Orthorhombic Fe2PtNiB2 from first principles

Fe2PtNiB2 was modelled from Fe2CoNiB2 (Fmm2; itself made from FeNiB by substitution) by replacing Co by Pt.

Method
The geometry is from PBE (GPAW, 650 eV cutoff) under symmetry constraints. Single-point runs followed with r2SCAN+rVV10 (VASP). Values from the machine-learned potential PET-OMat-S follow a separate relaxation.

Computing times, on virtual CPUs of a shared server
Method | k-points | One run
PBE (GPAW) | 11×11×11 | 5.6 min on 8 CPUs
r2SCAN+rVV10 (VASP) | 11×11×11 | not given
PET-OMat-S | n/a | under 1 s on 1 CPU
One run is the wall time to compute the 6-atom cell from scratch, at fixed geometry with those k-points, plus any analysis of its bands, orbitals and charges, which differs between methods.

A machine-learned potential finds that this structure, once disturbed, distorts and gains at least 12 meV per atom. The density of states is a broadened average over interpolated bands, and can be 20% or more from the value at the Fermi level itself. Bulk Fe2PtNiB2 was computed with parallel spins. At its relaxed geometry under PBE, one antiparallel start ends about 220 meV per magnetic atom higher, and no other order was tried.

Structure
data_Fe2PtNiB2
_symmetry_space_group_name_H-M 'Fmm2'
_symmetry_Int_Tables_number 42
_cell_length_a 4.393
_cell_length_b 7.265
_cell_length_c 7.512
_cell_angle_alpha 90
_cell_angle_beta 90
_cell_angle_gamma 90
loop_
_atom_site_label
_atom_site_fract_x
_atom_site_fract_y
_atom_site_fract_z
B1 0.25 0.25 0.2443
Fe1 0 0.3289 0.0019
Pt1 0 0 0.8363
Ni1 0 0 0.1712

Properties
Method | Formation energy (eV/atom) | Spin moment per atom (μB) | Volume per atom (Å³) | Density of states at E_F (states/eV per atom)
PBE | −0.163 | 0.74 | 9.99 | 0.70
PET-OMat-S | −0.170 | n/a | 9.88 | n/a
r2SCAN+rVV10 | n/a | 0.88 | n/a | 0.49

It has no band gap in PBE, and the states at the Fermi level are mainly Fe d and Ni d.

Stability
At 0 K, PET-OMat-S finds it unstable, with imaginary vibration at the zone centre (down to 140i cm⁻¹).